Computed properties of Co4Pd5Ni4 (I4/m)

Co4Pd5Ni4 was derived from Co4Pt5Ni4 (I4/m) by replacing Pt by Pd.

Method
The geometry is from PBEsol (VASP, 450 eV cutoff) under symmetry constraints. Single-point runs followed with r2SCAN (VASP). Values from the machine-learned potential PET-OMat-S follow a separate relaxation.

Computing times, on virtual CPUs of a shared Intel Xeon server
Method | k-points | One run
PBEsol (VASP) | 8×8×8 | not given
r2SCAN (VASP) | 8×8×8 | not given
PET-OMat-S | n/a | under 1 s on 1 CPU
PBEsol+DMFT (w2dynamics) | 10×10×10 | 32 min on 16 CPUs
One run is the wall time to compute the 13-atom cell from scratch, at fixed geometry with those k-points, plus any analysis of its bands, orbitals and charges, which differs between methods. DMFT's k-points and times are for primitive cells, which can have fewer atoms, and one run covers its bands and all the iterations of its loop.

The density of states is a broadened average over interpolated bands, and can be 20% or more from the value at the Fermi level itself. The spins were started parallel, and another order may lie lower.

Structure
Tetragonal, I4/m (No. 87), with a = 9.344 Å, c = 3.619 Å
Co 8h (0.164, 0.236, 0)
Ni 8h (0.387, 0.070, 0)
Pd 2a (0, 0, 0), 8h (0.296, 0.465, 0)

Properties
Property | Method and value
Formation energy (eV/atom) | PBEsol gives 0.053, PET-OMat-S gives 0.043
Spin moment per atom (μB) | PBEsol gives 0.90, r2SCAN gives 0.96
Volume per atom (Å³) | PBEsol gives 12.15, PET-OMat-S gives 12.70
Bulk modulus (GPa) | PET-OMat-S gives 169
Density of states within 0.4 eV of E_F (states/eV per atom) | PBEsol gives 1.20, r2SCAN gives 0.89

It has no band gap in PBEsol, and the states at the Fermi level are mainly Co d, Ni d and Pd d. Dynamical mean-field theory (PBEsol+DMFT in w2dynamics; U = 7.3 eV and J = 0.88 eV on Co d; U = 8.5 eV and J = 0.93 eV on Ni d; U = 5.1 eV and J = 0.7 eV on Pd d) describes the paramagnet at 600 K. Such results depend on U and J. The paramagnet is a bad metal, in which d electrons of Co scatter too strongly to form quasiparticles, so it has no mass enhancement. It has unscreened d moments of up to 1.7 μB.

Stability
At 0 K, PET-OMat-S finds no imaginary vibration in a supercell of 26 atoms. In PBEsol it is unstable against its elements.